Lu2NbBiO8 (C2)

Lu2NbBiO8 was built from LuBiO4 (C2/c) by replacing 50% of the Bi by Sb in an ordered pattern, then replacing Sb by Nb.

Method
r2SCAN: meta-GGA DFT (our DFT code), gave the structure
HSE06: hybrid DFT (VASP), at the r2SCAN geometry
PBEsol: plane-wave DFT (our DFT code), relaxed for itself
SevenNet-0: machine-learned potential, relaxed for itself

Computing times, on virtual CPUs of a shared AMD EPYC server
Method | k-points | One run
r2SCAN (our DFT code) | 6×6×7 | 2.3 min on 1 CPU
PBEsol (our DFT code) | 6×6×7 | 94 s on 1 CPU
r2SCAN+rVV10 (our DFT code) | 6×6×7 | 3.4 min on 2 CPUs
HISS (our DFT code) | 3×3×4 | 1.7 min on 1 CPU
HSE06 (VASP) | 3×3×4 | not given
SevenNet-0 | n/a | under 1 s on 1 CPU
One run is the wall time to compute the 12-atom cell from scratch, at fixed geometry with those k-points, plus any analysis of its bands, orbitals and charges, which differs between methods.

Spin-orbit coupling is left out of the properties listed below, though the crystal holds Bi.

Structure
The crystal is monoclinic (C2). Its primitive cell in extended XYZ format, in Å:
12
Lattice="3.6012 -5.4539 -0.0208 3.6012 5.4539 -0.0208 -3.5086 0 3.7715" pbc="T T T"
O 2.586 -2.4 2.514
O 1.196 2.326 1.187
O -0.646 -2.4 3.102
O 4.252 2.326 0.657
O -0.941 0.358 3.03
O 4.722 -0.315 0.84
O 2.881 0.358 2.586
O 0.726 -0.315 1.004
Lu 2.724 -4.054 0.922
Lu 0.97 4.041 2.808
Nb 2.724 1.293 0.922
Bi 0.97 -1.217 2.808

Lu has 8 O at 2.23 to 2.46 Å; Nb has 4 O at 1.86 to 1.91 Å; Bi has 4 O at 2.02 to 2.03 Å.

Properties
Property | r2SCAN | HSE06 | PBEsol | SevenNet-0
Band gap (eV) | 1.97 | 3.03 | 1.44 | n/a
Formation energy (eV/atom) | −2.800 | n/a | −2.621 | −2.587
Volume per atom (Å³) | 12.28 | n/a | 12.13 | 12.62
Mean static permittivity | 26.2 | n/a | 28.0 | n/a
Bulk modulus (GPa) | n/a | n/a | 146 | 134
Harmonic-mean electron mass (m_e) | 1.310 | n/a | 1.157 | n/a

In r2SCAN the gap is indirect; the valence edge is mainly O p; the conduction edge is mainly O p and Bi s.

Stability
At 0 K, r2SCAN finds no imaginary vibration at the zone centre.